Computed properties of CuBiTe (C2/c)

CuBiTe was built from AuSbTe (C2/c) by replacing Sb by Bi, then replacing Au by Cu.

Method
The DFT code relaxed the cell in r2SCAN, with the DFT code's soft PAW datasets, plane waves to 500 eV, Gaussian smearing of 0.1 eV. A copy was also relaxed with PBEsol, the hybrid HSE06 and the hybrid HSE12.

Computing times, on virtual CPUs of a shared AMD EPYC server
Method | k-points | One run
r2SCAN | 8×8×3 | 2 min on 2 CPUs
PBEsol | 8×8×3 | 2.1 min on 1 CPU
r2SCAN+SOC | 8×8×3 | 4.2 min on 6 CPUs
HSE06 | 8×8×3 | 95 s on 16 CPUs
HSE12 | 8×8×3 | 2.3 min on 16 CPUs
One run is the wall time to compute the 12-atom cell from scratch, at fixed geometry with those k-points, plus any analysis of its bands, orbitals and charges, which differs between methods.

HSE06 tends to make a metal's bands too wide and its moments too large, so a GGA is often nearer to measurement. HSE12 tends to make a metal's bands too wide and its moments too large, so a GGA is often nearer to measurement. HSE12 is a refit of the screened hybrid HSE06, with more exact exchange. The density of states is a broadened average over interpolated bands, and can be 20% or more from the value at the Fermi level itself.

Structure
data_CuBiTe
_symmetry_space_group_name_H-M 'C2/c'
_symmetry_Int_Tables_number 15
_cell_length_a 12.005
_cell_length_b 4.443
_cell_length_c 12.778
_cell_angle_alpha 90
_cell_angle_beta 110.6
_cell_angle_gamma 90
loop_
_atom_site_label
_atom_site_fract_x
_atom_site_fract_y
_atom_site_fract_z
Bi1 0.4798 0.2842 0.0892
Te1 0.202 0.1466 0.3499
Cu1 0.1488 0.2178 0.1359

Stability
At 0 K, PBEsol finds no imaginary vibration at the zone centre.

Properties
Property | Method and value
Formation energy (eV/atom) | r2SCAN gives −0.008, PBEsol gives −0.005, HSE06 gives −0.058
Volume per atom (Å³) | r2SCAN gives 26.58, PBEsol gives 24.35, HSE06 gives 27.25, HSE12 gives 27.41
Bulk modulus (GPa) | r2SCAN gives 29, PBEsol gives 44
Density of states within 0.4 eV of E_F (states/eV per atom) | r2SCAN gives 0.24, PBEsol gives 0.40
Shear modulus (GPa) | r2SCAN gives 16, PBEsol gives 20
Debye temperature from elasticity (K) | r2SCAN gives 154, PBEsol gives 170
Highest phonon at Γ (cm⁻¹) | PBEsol gives 195

It has no band gap in r2SCAN, and the states at the Fermi level are mainly Te p and Bi p. The machine-learned potential SevenNet-0 has no result, as it relaxes the parent to another structure.